CsKBrI (R3m)

The starting structure is a calculated one from the Alexandria database (agm005197314).

Our DFT code relaxed the cell in r2SCAN, with our DFT code's soft PAW datasets, plane waves to 500 eV, Gaussian smearing of 0.02 eV. That geometry also served for the hybrid HSE06 (PySCF) and PBEsol+SOC (GPAW). A copy was also relaxed with PBEsol (our DFT code).

Computing times, on virtual CPUs of a shared AMD EPYC server
Method | k-points | One run
r2SCAN (our DFT code) | 6×6×6 | 38 s on 1 CPU
PBEsol (our DFT code) | 6×6×6 | 28 s on 1 CPU
PBEsol+SOC (GPAW) | 6×6×6 | not given
SCAN+rVV10 (VASP) | 6×6×6 | not given
MS2 (GPAW) | 6×6×6 | not given
DD-r2SCANH (VASP) | 4×4×4 | not given
HSE06 (PySCF) | 4×4×4 | not given
HSE06+BSE (VASP) | 5×5×5 | not given
One run is the wall time to compute the 4-atom cell from scratch, at fixed geometry with those k-points, plus any analysis of its bands, orbitals and charges, which differs between methods. One run of DD-r2SCANH (VASP) leaves out the run for its permittivity. The time of a method with +BSE in its name includes its semilocal bands and screening, but not the run whose gap it borrows.

The formation energy's elemental references include the Br2 molecule and the I2 molecule.

Property | Method and value
Band gap (eV) | r2SCAN gives 4.39, HSE06 gives 4.78, PBEsol gives 3.82, PBEsol+SOC gives 3.36
Formation energy (eV/atom) | r2SCAN gives −1.965, PBEsol gives −1.761
Volume per atom (Å³) | r2SCAN gives 46.56, PBEsol gives 44.60
Mean static permittivity | r2SCAN gives 5.2, PBEsol gives 5.7
Bulk modulus (GPa) | PBEsol gives 12
Harmonic-mean electron mass (m_e) | r2SCAN gives 0.375, PBEsol gives 0.348, PBEsol+SOC gives 0.353
Harmonic-mean hole mass (m_e) | PBEsol gives 1.44

In r2SCAN the gap is direct; the valence edge is mainly I p. The hybrid DD-r2SCANH in the program VASP disagrees on the band gap, giving 6.55 eV. Excitons were added by the Bethe-Salpeter equation (HSE06+BSE, in VASP), on PBEsol bands moved rigidly to the gap of HSE06. The equation's k-mesh and limited bands can put its refractive index 5% off, or 10% near the absorption edge. HSE06's gap is often 1 to 3 eV too narrow in a wide-gap crystal, and about 1 eV in a thin film, which puts the excitons too low by as much, and an index up to 15% too high. In HSE06+BSE, the mean refractive index at 589 nm is 1.88.

At 0 K, r2SCAN finds no imaginary vibration at the zone centre.

The crystal is trigonal (R3m). Its primitive cell in POSCAR format:
CsKBrI
1.0
0 4.378 -2.5276
0 0 -5.0553
-8.4147 -1.4593 2.5276
K Br I Cs
1 1 1 1
Direct
0.5112 0.5112 0.5335
0.2472 0.2472 0.7416
0.7647 0.7647 0.294
0 0 0

Cs has 3 Br at 3.64 and 3 I at 3.83 Å; K has 3 Br at 3.40 and 3 I at 3.55 Å.